Relaxed structures: Ta3Nb4N7

The amount of O in Ta3Nb4N7 was varied, by putting it in place of one N atom (site 1 of 7) in cells of 28 and 14 atoms. In each cell the atoms and the lattice relaxed.

Ta3Nb4N7 (Amm2), relaxed in r2SCAN+SOC:
{"group": "Amm2", "cell": {"a": 2.879, "b": 2.945, "c": 35.726}, "sites": [["N", "2a", 0, 0, 0.096], ["N", "2a", 0, 0, 0.2388], ["N", "2a", 0, 0, 0.3816], ["N", "2a", 0, 0, 0.5238], ["N", "2a", 0, 0, 0.6661], ["N", "2a", 0, 0, 0.8088], ["N", "2a", 0, 0, 0.9516], ["Nb", "2b", 0.5, 0, 0.0475], ["Nb", "2b", 0.5, 0, 0.1904], ["Nb", "2b", 0.5, 0, 0.3332], ["Nb", "2b", 0.5, 0, 0.4761], ["Ta", "2b", 0.5, 0, 0.6193], ["Ta", "2b", 0.5, 0, 0.7621], ["Ta", "2b", 0.5, 0, 0.9049]]}

Ta3Nb4N7 (Amm2), relaxed in HSE12s:
{"group": "Amm2", "cell": {"a": 2.858, "b": 2.925, "c": 35.486}, "sites": [["N", "2a", 0, 0, 0.0958], ["N", "2a", 0, 0, 0.2387], ["N", "2a", 0, 0, 0.3815], ["N", "2a", 0, 0, 0.5238], ["N", "2a", 0, 0, 0.6661], ["N", "2a", 0, 0, 0.809], ["N", "2a", 0, 0, 0.9519], ["Nb", "2b", 0.5, 0, 0.0474], ["Nb", "2b", 0.5, 0, 0.1903], ["Nb", "2b", 0.5, 0, 0.3332], ["Nb", "2b", 0.5, 0, 0.4762], ["Ta", "2b", 0.5, 0, 0.6192], ["Ta", "2b", 0.5, 0, 0.7621], ["Ta", "2b", 0.5, 0, 0.9049]]}

O substituting for N (site 1 of 7) in Ta3Nb4N7 (Amm2), 7.14% O, relaxed in r2SCAN:
28
Lattice="2.8859 2.9469 -0.0002 -2.8859 2.9469 -0.0002 0 -1.4744 17.8436" pbc="T T T"
Nb -1.443 1.473 0.829
Nb 1.443 1.473 0.829
O 0 0 1.71
N 0 2.947 1.71
Ta -1.425 2.947 3.403
Ta 1.425 2.947 3.403
N 0 1.47 4.209
N 0 4.423 4.209
Nb -1.443 1.473 5.955
Nb 1.443 1.473 5.955
N 0 0 6.818
N 0 2.946 6.816
Ta -1.443 2.946 8.494
Ta 1.443 2.946 8.494
N 0 1.473 9.324
N 0 4.42 9.324
Nb -1.443 1.473 11.053
Nb 1.443 1.473 11.053
N 0 -0.001 11.924
N 0 2.946 11.924
Ta -1.443 2.946 13.591
Ta 1.443 2.946 13.591
N 0 1.473 14.433
N 0 4.42 14.431
Nb -1.443 1.473 16.152
Nb 1.443 1.473 16.152
N 0 -0.011 17.009
N 0 2.956 17.009

O substituting for N (site 1 of 7) in Ta3Nb4N7 (Amm2), 7.14% O, relaxed in PBEsol:
28
Lattice="2.868 2.9315 -0.0002 -2.868 2.9315 -0.0002 0 -1.4667 17.7525" pbc="T T T"
Nb -1.434 1.466 0.824
Nb 1.434 1.466 0.824
O 0 0 1.697
N 0 2.931 1.695
Ta -1.418 2.931 3.384
Ta 1.418 2.931 3.384
N 0 1.463 4.194
N 0 4.4 4.193
Nb -1.434 1.465 5.923
Nb 1.434 1.465 5.923
N 0 0 6.78
N 0 2.931 6.778
Ta -1.434 2.931 8.452
Ta 1.434 2.931 8.452
N 0 1.465 9.282
N 0 4.397 9.282
Nb -1.434 1.465 10.997
Nb 1.434 1.465 10.997
N 0 -0.001 11.86
N 0 2.931 11.859
Ta -1.434 2.931 13.524
Ta 1.434 2.931 13.524
N 0 1.465 14.364
N 0 4.397 14.361
Nb -1.434 1.465 16.07
Nb 1.434 1.465 16.07
N 0 -0.011 16.919
N 0 2.94 16.919

O substituting for N (site 1 of 7) in Ta3Nb4N7 (Amm2), 7.14% O, relaxed in r2SCAN+SOC:
28
Lattice="2.8852 2.9457 -0.0001 -2.8852 2.9457 -0.0001 0 -1.4737 17.8455" pbc="T T T"
Nb -1.443 1.473 0.829
Nb 1.443 1.473 0.829
O 0 0 1.712
N 0 2.946 1.711
Ta -1.425 2.945 3.404
Ta 1.425 2.945 3.404
N 0 1.469 4.21
N 0 4.422 4.21
Nb -1.443 1.472 5.956
Nb 1.443 1.472 5.956
N 0 0 6.819
N 0 2.945 6.818
Ta -1.443 2.945 8.495
Ta 1.443 2.945 8.495
N 0 1.472 9.325
N 0 4.418 9.325
Nb -1.443 1.472 11.054
Nb 1.443 1.472 11.054
N 0 -0.001 11.926
N 0 2.945 11.925
Ta -1.443 2.945 13.592
Ta 1.443 2.945 13.592
N 0 1.472 14.434
N 0 4.418 14.431
Nb -1.442 1.472 16.152
Nb 1.442 1.472 16.152
N 0 -0.011 17.01
N 0 2.956 17.01

O substituting for N (site 1 of 7) in Ta3Nb4N7 (Amm2), 7.14% O, relaxed in HSE06:
28
Lattice="2.871 2.9333 -0.0002 -2.871 2.9333 -0.0002 0 -1.4679 17.756" pbc="T T T"
Nb -1.436 1.467 0.823
Nb 1.436 1.467 0.823
O 0 0 1.695
N 0 2.933 1.695
Ta -1.419 2.933 3.385
Ta 1.419 2.933 3.385
N 0 1.464 4.192
N 0 4.403 4.192
Nb -1.436 1.466 5.925
Nb 1.436 1.466 5.925
N 0 0 6.779
N 0 2.933 6.778
Ta -1.436 2.933 8.452
Ta 1.436 2.933 8.452
N 0 1.466 9.282
N 0 4.399 9.282
Nb -1.435 1.466 10.999
Nb 1.435 1.466 10.999
N 0 -0.001 11.863
N 0 2.932 11.862
Ta -1.436 2.932 13.527
Ta 1.436 2.932 13.527
N 0 1.466 14.369
N 0 4.399 14.366
Nb -1.435 1.466 16.076
Nb 1.435 1.466 16.076
N 0 -0.011 16.925
N 0 2.942 16.925

O substituting for N (site 1 of 7) in Ta3Nb4N7 (Amm2), 7.14% O, relaxed in HSE12s:
28
Lattice="2.8641 2.9272 -0.0002 -2.8641 2.9272 -0.0002 0 -1.4647 17.7174" pbc="T T T"
Nb -1.432 1.464 0.821
Nb 1.432 1.464 0.821
O 0 0 1.69
N 0 2.927 1.692
Ta -1.415 2.927 3.377
Ta 1.415 2.927 3.377
N 0 1.461 4.183
N 0 4.393 4.182
Nb -1.432 1.463 5.912
Nb 1.432 1.463 5.912
N 0 0 6.764
N 0 2.927 6.762
Ta -1.432 2.927 8.433
Ta 1.432 2.927 8.433
N 0 1.463 9.262
N 0 4.39 9.262
Nb -1.432 1.463 10.976
Nb 1.432 1.463 10.976
N 0 -0.001 11.837
N 0 2.926 11.837
Ta -1.432 2.926 13.497
Ta 1.432 2.926 13.497
N 0 1.463 14.338
N 0 4.39 14.336
Nb -1.432 1.463 16.041
Nb 1.432 1.463 16.041
N 0 -0.012 16.889
N 0 2.937 16.889

O substituting for N (site 1 of 7) in Ta3Nb4N7 (Amm2), 14.3% O, relaxed in r2SCAN:
14
Lattice="-2.8937 0 0 0 2.943 0 0 -1.4715 -17.8832" pbc="T T T"
Nb -1.447 0 -17.112
O 0 1.472 -16.125
Ta -1.447 1.472 -14.44
N 0 0 -13.65
Nb -1.447 0 -11.908
N 0 1.472 -11.044
Ta -1.447 1.472 -9.369
N 0 0 -8.538
Nb -1.447 0 -6.808
N 0 1.472 -5.936
Ta -1.447 1.472 -4.269
N 0 0 -3.43
Nb -1.447 0 -1.71
N 0 1.472 -0.843

O substituting for N (site 1 of 7) in Ta3Nb4N7 (Amm2), 14.3% O, relaxed in PBEsol:
14
Lattice="-2.8763 0 0 0 2.9291 0 0 -1.4646 -17.774" pbc="T T T"
Nb -1.438 0 -17.001
O 0 1.465 -16.042
Ta -1.438 1.465 -14.359
N 0 0 -13.566
Nb -1.438 0 -11.839
N 0 1.465 -10.983
Ta -1.438 1.465 -9.312
N 0 0 -8.481
Nb -1.438 0 -6.766
N 0 1.465 -5.902
Ta -1.438 1.465 -4.238
N 0 0 -3.4
Nb -1.438 0 -1.693
N 0 1.465 -0.837

O substituting for N (site 1 of 7) in Ta3Nb4N7 (Amm2), 14.3% O, relaxed in r2SCAN+SOC:
14
Lattice="-2.8932 0 0 0 2.9427 0 0 -1.4714 -17.8789" pbc="T T T"
Nb -1.447 0 -17.106
O 0 1.471 -16.123
Ta -1.447 1.471 -14.436
N 0 0 -13.648
Nb -1.447 0 -11.904
N 0 1.471 -11.041
Ta -1.447 1.471 -9.366
N 0 0 -8.536
Nb -1.447 0 -6.807
N 0 1.471 -5.935
Ta -1.447 1.471 -4.268
N 0 0 -3.429
Nb -1.447 0 -1.71
N 0 1.471 -0.843

O substituting for N (site 1 of 7) in Ta3Nb4N7 (Amm2), 14.3% O, relaxed in HSE06:
14
Lattice="-2.8785 0 0 0 2.928 0 0 -1.464 -17.8108" pbc="T T T"
Nb -1.439 0 -17.051
O 0 1.464 -16.057
Ta -1.439 1.464 -14.379
N 0 0 -13.585
Nb -1.439 0 -11.858
N 0 1.464 -11.002
Ta -1.439 1.464 -9.331
N 0 0 -8.499
Nb -1.439 0 -6.781
N 0 1.464 -5.917
Ta -1.439 1.464 -4.253
N 0 0 -3.413
Nb -1.439 0 -1.705
N 0 1.464 -0.844

O substituting for N (site 1 of 7) in Ta3Nb4N7 (Amm2), 14.3% O, relaxed in HSE12s:
14
Lattice="-2.8714 0 0 0 2.9216 0 0 -1.4608 -17.7723" pbc="T T T"
Nb -1.436 0 -17.013
O 0 1.461 -16.021
Ta -1.436 1.461 -14.349
N 0 0 -13.556
Nb -1.436 0 -11.832
N 0 1.461 -10.979
Ta -1.436 1.461 -9.311
N 0 0 -8.481
Nb -1.436 0 -6.766
N 0 1.461 -5.904
Ta -1.436 1.461 -4.244
N 0 0 -3.406
Nb -1.436 0 -1.701
N 0 1.461 -0.842
